Crystal record: Gd2Cr3Mn9As7 (P-6)

The starting structure is that of Ho2Mn12P7 (P-6), with Ho replaced by Gd, P replaced by As, and the Mn on one of its sites replaced by Cr.

VASP relaxed the atoms and the lattice in PBE+U, with PBE PAW potentials (Cr_pv, Mn_pv, As, Gd), a 520 eV cutoff, Gaussian smearing of 0.1 eV, U = 6 eV on Gd f and 3×3×7 k-points along the computed cell's own vectors. The spins are collinear and spin–orbit coupling is left out, so no moment has an orbital part. An atom's moment is the part within a sphere round it, so the atoms' moments needn't add up to the cell's. In a test, such moments on V to Ni lay typically 0.2 to 0.4 μB from measured ordered moments. In a test, a search of spin orders like the one below ended with antiparallel spins for three in four known antiferromagnets, and with parallel ones for seven in eight ferromagnets.

Computing times, on virtual CPUs of a shared Intel Xeon server
Method | k-points | Work | Runs | Total CPU time
PBE+U (VASP) | 3×3×7 | 1 cell of 21 atoms, relaxed | 6 | 8.5 h
A total includes any relaxation, mostly from another method's geometry, and further runs for band edges, spin states, other properties or references, whose cells and meshes can differ.

The PBE+U formation energy is against the pure elements, each relaxed by the same method, and has no fitted corrections. In a test on known compounds, such values lay typically 0.05 eV per atom from measured enthalpies, and over 0.18 in one case of ten. It doesn't show whether the crystal is stable against other compounds.

The crystal is hexagonal, P-6 (No. 174), with a = 9.923 Å, c = 3.677 Å. These and the sites are of the conventional cell, and the computed one has 21 atoms.

Element | Site | Position | Spin moment in PBE+U (μB)
Cr | 3j | 0.2784, 0.1624, 0 | 1.27
Mn | 3j | 0.0456, 0.4316, 0 | 2.35
Mn | 3k | 0.6145, 0.0454, 1/2 | 1.98
Mn | 3k | 0.0953, 0.2305, 1/2 | 3.09
As | 3j | 0.2849, 0.4132, 0 | −0.06
As | 3k | 0.4184, 0.1294, 1/2 | −0.06
As | 1a | 0, 0, 0 | −0.08
Gd | 1e | 2/3, 1/3, 0 | −6.95
Gd | 1d | 1/3, 2/3, 1/2 | −6.97

Property | Method and value
Net spin moment of the 21-atom cell | PBE+U gives 11.49 μB
Formation energy | PBE+U gives −0.318 eV/atom
Volume | PBE+U gives 14.93 Å³ per atom

In PBE+U the state given has antiparallel spins that don't cancel, and no gap or one of under 0.1 eV. Its spins started with sizes of 3 μB on Cr, 4 μB on Mn and 7 μB on Gd. The crystal was first relaxed from a start with the spin of Gd opposed to those of the 3d metals, and two other patterns of signs were then tried at that geometry. The first state is the one given. The nearest other had antiparallel spins that don't cancel, with a net moment of 5.65 μB for this cell, and lay 11 meV per atom of Cr, Gd or Mn above it. An order that wasn't tried may lie lower. The relaxation kept the symmetry of the atoms and their starting spins. Any distortions of under 0.02 Å were then averaged out.